Relaxed structures: PbSe

In PbSe, every Pb atom was replaced by Ge, Cd or Sn. Each began in the structure of PbSe, and the atoms and the lattice relaxed within its symmetry.

GeSe (Cmcm), unstable to distortion according to a learned potential, relaxed in rev-vdW-DF2 (VASP):
{"group": "Cmcm", "cell": {"a": 4.019, "b": 11.283, "c": 4.052}, "sites": [["Ge", "4c", 0, 0.3613, 0.75], ["Se", "4c", 0, 0.1371, 0.75]]}

CdSe (Cmcm), unstable to distortion according to a learned potential, relaxed in rev-vdW-DF2 (VASP):
{"group": "Cmcm", "cell": {"a": 3.917, "b": 12.978, "c": 3.966}, "sites": [["Cd", "4c", 0, 0.3396, 0.75], ["Se", "4c", 0, 0.1265, 0.75]]}

SnSe (Cmcm), held on the lattice of PbSe, relaxed in rev-vdW-DF2 (VASP):
{"group": "Cmcm", "cell": {"a": 4.281, "b": 11.979, "c": 4.475}, "sites": [["Se", "4c", 0, 0.1408, 0.75], ["Sn", "4c", 0, 0.369, 0.75]]}
